Relaxed structures: W3S4Se2

Sheets with different numbers of layers were taken from layered W3S4Se2, stacked as in the bulk. Each sheet stands free in vacuum, and its atoms and in-plane lattice relaxed.

W3S4Se2 (Cm), relaxed in PBE+D3(BJ) (VASP):
{"group": "Cm", "cell": {"a": 15.419, "b": 3.199, "c": 7.198, "beta": 112.4}, "sites": [["S", "2a", 0.1124, 0.5, 0.9675], ["S", "2a", 0.1682, 0, 0.5789], ["S", "2a", 0.2806, 0, 0.2978], ["S", "2a", 0.4466, 0.5, 0.6356], ["Se", "2a", 0.3271, 0.5, 0.925], ["Se", "2a", 0.4968, 0, 0.2656], ["W", "2a", 0.0015, 0, 0.9969], ["W", "2a", 0.1699, 0.5, 0.3298], ["W", "2a", 0.3343, 0, 0.6591]]}
